Crystal record: Ba3Nb2O7 (I4/mmm)

The starting structure is a calculated one, made by putting other elements into a structure from the Materials Project or the Crystallography Open Database and relaxing it with the learned potential PET-OMat.

The geometry is from PBEsol (our DFT code, 420 eV cutoff) under symmetry constraints. Values from the machine-learned potential MACE-MPA-0 follow a separate relaxation.

Computing times, on virtual CPUs of a shared Intel Xeon server
Method | k-points | One run
PBEsol (our DFT code) | 7×7×7 | 67 s on 1 CPU
r2SCAN (our DFT code) | 7×7×7 | 52 s on 1 CPU
MS1 (VASP) | 7×7×7 | not given
HSE06 (our DFT code) | 7×7×7 | 88 s on 8 CPUs
HSE12s+SOC (our DFT code) | 7×7×7 | 6.2 min on 16 CPUs
MACE-MPA-0 | n/a | under 1 s on 1 CPU
PBEsol+DMFT (w2dynamics) | 8×8×8 | not given
One run is the wall time to compute the 12-atom cell from scratch, at fixed geometry with those k-points, plus any analysis of its bands, orbitals and charges, which differs between methods. DMFT's k-points and times are for primitive cells, which can have fewer atoms, and one run covers its bands and all the iterations of its loop.

The density of states is a broadened average over interpolated bands, and can be 20% or more from the value at the Fermi level itself.

The crystal is tetragonal (I4/mmm). Its primitive cell in POSCAR format:
Ba3Nb2O7
1.0
0 -4.0688 0
-4.0688 0 0
2.0344 -2.0344 -10.7112
O Nb Ba
7 2 3
Direct
0.5 0.5 0
0.3087 0.6913 0.3826
0.6913 0.3087 0.6174
0.5952 0.9048 0.8095
0.4048 0.0952 0.1905
0.0952 0.4048 0.8095
0.9048 0.5952 0.1905
0.4045 0.5955 0.1909
0.5955 0.4045 0.8091
0 0 0
0.1854 0.8146 0.6292
0.8146 0.1854 0.3708

Method | Formation energy (eV/atom) | Bulk modulus (GPa) | Density of states within 0.4 eV of E_F (states/eV per atom) | Shear modulus (GPa)
PBEsol | −2.916 | 145 | 0.23 | 68
MACE-MPA-0 | −2.873 | 98 | n/a | 53

At 0 K, PBEsol finds no imaginary vibration at the zone centre.